Magnetic moments of Tl3BiV2O8 (P-3m1)

The starting structure is that of Tl2MoO4 (P-3m1), with Mo replaced by V, and the Tl on one of its sites replaced by Bi.

Method
VASP relaxed the atoms and the lattice in PBE+U, with PBE PAW potentials (O, V_pv, Tl_d, Bi), a 520 eV cutoff, Gaussian smearing of 0.05 eV, U = 3.25 eV on V d and 5×5×3 k-points along the computed cell's own vectors. r2SCAN was run once at that geometry, with no U, from the same starting spins. The spins are collinear and spin–orbit coupling is left out, so no moment has an orbital part. An atom's moment is the part within a sphere round it, so the atoms' moments needn't add up to the cell's.

Computing times, on virtual CPUs of a shared Intel Xeon server
Method | k-points | Work | Runs | Total CPU time
PBE+U (VASP) | 5×5×3 | 1 cell of 14 atoms, relaxed | 6 | 2.6 h
r2SCAN (VASP) | 5×5×3 | 1 cell of 14 atoms, fixed geometry | 1 | 18 min
A total includes any relaxation, mostly from another method's geometry, and further runs for band edges, spin states, other properties or references, whose cells and meshes can differ.

A machine-learned potential finds that the relaxed structure, once disturbed, distorts and gains about 48 meV per atom or more. The PBE+U formation energy is against the pure elements, each relaxed by the same method but with no U on V. It includes the fitted corrections of Wang et al. (2021) that the Materials Project uses: −0.687 eV for each O and −1.700 eV for each V. In a test on known compounds, such values lay typically 0.05 eV per atom from measured enthalpies, and over 0.18 in one case of ten. It doesn't show whether the crystal is stable against other compounds.

Structure
The crystal is trigonal, P-3m1 (No. 164), with a = 5.934 Å, c = 8.073 Å. These and the sites are of the conventional cell, and the computed one has 14 atoms.

Element | Site | Position | Spin moment in PBE+U (μB) | Spin moment in r2SCAN (μB)
O | 6i | 0.3379, 0.1690, 0.2134 | 0.00 | 0.00
O | 2d | 1/3, 2/3, 0.0598 | 0.00 | 0.00
V | 2d | 2/3, 1/3, 0.1491 | 0.00 | 0.00
Tl | 2d | 1/3, 2/3, 0.3419 | 0.00 | 0.00
Tl | 1b | 0, 0, 1/2 | 0.00 | 0.00
Bi | 1a | 0, 0, 0 | 0.00 | 0.00

Results
Property | Method and value
Net spin moment of the 14-atom cell | PBE+U gives 0.00 μB, r2SCAN gives 0.01 μB
Formation energy | PBE+U gives −1.839 eV/atom
Volume | PBE+U gives 17.59 Å³ per atom

In PBE+U the state given has no atom with a moment of 0.1 μB or more, and a gap at the computed k-points. Its spins started with sizes of 3 μB on V. The crystal was first relaxed from a start with parallel spins, and two other patterns of signs were then tried at that geometry. Both ended with much the same moments as the first. An order that wasn't tried may lie lower. The relaxation kept the symmetry of the atoms and their starting spins. Any distortions of under 0.02 Å were then averaged out.